Relaxed structures: MnFe2PdNi8

A uniaxial stress strained MnFe2PdNi8 along [001]. Positive strain is tensile. The atoms and the rest of the lattice relaxed, so that the only stress is the imposed one.

MnFe2PdNi8 (P4mm), -0.75% uniaxial strain along [001], spin-polarized, relaxed in PBE (VASP):
{"group": "P4mm", "cell": {"a": 3.616, "c": 10.654}, "sites": [["Fe", "1a", 0, 0, 0.3342], ["Fe", "1a", 0, 0, 0.9964], ["Mn", "1a", 0, 0, 0.6707], ["Ni", "1b", 0.5, 0.5, 0.6708], ["Ni", "1b", 0.5, 0.5, 0.9972], ["Ni", "2c", 0, 0.5, 0.1574], ["Ni", "2c", 0, 0.5, 0.5055], ["Ni", "2c", 0, 0.5, 0.8367], ["Pd", "1b", 0.5, 0.5, 0.3315]]}

MnFe2PdNi8 (P4mm), +0.75% uniaxial strain along [001], spin-polarized, relaxed in PBE (VASP):
{"group": "P4mm", "cell": {"a": 3.596, "c": 10.815}, "sites": [["Fe", "1a", 0, 0, 0.3343], ["Fe", "1a", 0, 0, 0.9964], ["Mn", "1a", 0, 0, 0.6707], ["Ni", "1b", 0.5, 0.5, 0.6707], ["Ni", "1b", 0.5, 0.5, 0.9973], ["Ni", "2c", 0, 0.5, 0.1575], ["Ni", "2c", 0, 0.5, 0.5054], ["Ni", "2c", 0, 0.5, 0.8367], ["Pd", "1b", 0.5, 0.5, 0.3314]]}

MnFe2PdNi8 (P4mm), +1.5% uniaxial strain along [001], spin-polarized, relaxed in PBE (VASP):
{"group": "P4mm", "cell": {"a": 3.587, "c": 10.896}, "sites": [["Fe", "1a", 0, 0, 0.3344], ["Fe", "1a", 0, 0, 0.9964], ["Mn", "1a", 0, 0, 0.6707], ["Ni", "1b", 0.5, 0.5, 0.6707], ["Ni", "1b", 0.5, 0.5, 0.9973], ["Ni", "2c", 0, 0.5, 0.1575], ["Ni", "2c", 0, 0.5, 0.5054], ["Ni", "2c", 0, 0.5, 0.8367], ["Pd", "1b", 0.5, 0.5, 0.3314]]}

MnFe2PdNi8 (P4mm), +1.5% uniaxial strain along [001], other dimensions held, spin-polarized, relaxed in PBE (VASP):
{"group": "P4mm", "cell": {"a": 3.606, "c": 10.896}, "sites": [["Fe", "1a", 0, 0, 0.3344], ["Fe", "1a", 0, 0, 0.9964], ["Mn", "1a", 0, 0, 0.6707], ["Ni", "1b", 0.5, 0.5, 0.6707], ["Ni", "1b", 0.5, 0.5, 0.9973], ["Ni", "2c", 0, 0.5, 0.1574], ["Ni", "2c", 0, 0.5, 0.5053], ["Ni", "2c", 0, 0.5, 0.8368], ["Pd", "1b", 0.5, 0.5, 0.3313]]}
